Hexagonal Ta4C2SbAs from first principles

The starting structure is a calculated one from the Open Quantum Materials Database.

Structure relaxed by r2SCAN in our DFT code. Relaxed separately: PBEsol (our DFT code) and the machine-learned potential SevenNet-0.

Computing times, on virtual CPUs of a shared AMD EPYC server
Method | k-points | One run
r2SCAN (our DFT code) | 12×12×3 | 54 s on 1 CPU
r2SCAN (GPAW) | 12×12×3 | not given
PBEsol (our DFT code) | 12×12×3 | 28 s on 1 CPU
r2SCAN+SOC (our DFT code) | 12×12×3 | 2 min on 1 CPU
r2SCAN-L (VASP) | 12×12×3 | not given
HSE06 (our DFT code) | 11×11×3 | 46 s on 6 CPUs
HSE12s (our DFT code) | 11×11×3 | 42 s on 6 CPUs
SevenNet-0 | n/a | under 1 s on 1 CPU
One run is the wall time to compute the 8-atom cell from scratch, at fixed geometry with those k-points, plus any analysis of its bands, orbitals and charges, which differs between methods.

The formation energy's elemental references include diamond-cubic C. The density of states is a broadened average over interpolated bands, and can be 20% or more from the value at the Fermi level itself.

data_Ta4C2SbAs
_symmetry_space_group_name_H-M 'P-6m2'
_symmetry_Int_Tables_number 187
_cell_length_a 3.348
_cell_length_b 3.348
_cell_length_c 12.34
_cell_angle_alpha 90
_cell_angle_beta 90
_cell_angle_gamma 120
loop_
_atom_site_label
_atom_site_fract_x
_atom_site_fract_y
_atom_site_fract_z
C1 0.3333 0.6667 0.2606
As1 0 0 0.5
Sb1 0.6667 0.3333 0
Ta1 0.6667 0.3333 0.3521
Ta2 0 0 0.1746

Formation energy (eV/atom): r2SCAN gives −0.536, PBEsol gives −0.532, SevenNet-0 gives −0.527
Volume per atom (Å³): r2SCAN gives 14.97, PBEsol gives 14.68, SevenNet-0 gives 15.20
Bulk modulus (GPa): PBEsol gives 216, SevenNet-0 gives 182
Density of states at E_F (states/eV per atom): r2SCAN gives 0.40, PBEsol gives 0.40
Shear modulus (GPa): PBEsol gives 111, SevenNet-0 gives 49
Debye temperature from elasticity (K): PBEsol gives 390, SevenNet-0 gives 263
Highest phonon at Γ (cm⁻¹): PBEsol gives 650, SevenNet-0 gives 459

It has no band gap in r2SCAN, and the states at the Fermi level are mainly Ta d. It has none in HSE06 or HSE12s either.

At 0 K, PBEsol finds no imaginary vibration at the zone centre.